Tetragonal LaCo9P4 from first principles

The starting structure is that of LaCo9Si4 (I4/mcm), with Si replaced by P.

Method
VASP relaxed the atoms and the lattice in PBE, with PBE PAW potentials (P, Co, La), a 520 eV cutoff, Gaussian smearing of 0.1 eV and 5×5×5 k-points along the computed cell's own vectors. The spins are collinear and spin–orbit coupling is left out, so no moment has an orbital part. An atom's moment is the part within a sphere round it, so the atoms' moments needn't add up to the cell's. In a test, such moments on V to Ni lay typically 0.2 to 0.4 μB from measured ordered moments.

Computing times, on virtual CPUs of a shared Intel Xeon server
Method | k-points | Work | Runs | Total CPU time
PBE (VASP) | 5×5×5 | 1 cell of 28 atoms, relaxed | 3 | 3.2 h
A total includes any relaxation, mostly from another method's geometry, and further runs for band edges, spin states, other properties or references, whose cells and meshes can differ.

A machine-learned potential finds that the relaxed structure, once disturbed, distorts and gains about 6 meV per atom or more. The PBE formation energy is against the pure elements, each relaxed by the same method, and has no fitted corrections. In a test on known compounds, such values lay typically 0.05 eV per atom from measured enthalpies, and over 0.18 in one case of ten. It doesn't show whether the crystal is stable against other compounds.

Results
Property | Method and value
Net spin moment of the 28-atom cell | PBE gives 15.27 μB
Formation energy | PBE gives −0.473 eV/atom
Volume | PBE gives 12.08 Å³ per atom

In PBE the state given has parallel spins, and no gap or one of under 0.1 eV. Its spins started with sizes of 2.5 μB on Co. The crystal was relaxed from a start with parallel spins. No other order was tried, so the true one is left open. The relaxation kept the symmetry of the atoms and their starting spins. Any distortions of under 0.02 Å were then averaged out.

Structure
The crystal is tetragonal, I4/mcm (No. 140), with a = 7.695 Å, c = 11.429 Å. These and the sites are of the conventional cell, and the computed one has 28 atoms.

Element | Site | Position | Spin moment in PBE (μB)
P | 16l | 0.3359, 0.1641, 0.1241 | 0.01
Co | 16k | 0.0796, 0.1963, 0 | 1.16
Co | 16l | 0.1355, 0.3645, 0.1835 | 0.63
Co | 4d | 0, 1/2, 0 | 0.65
La | 4a | 0, 0, 1/4 | −0.04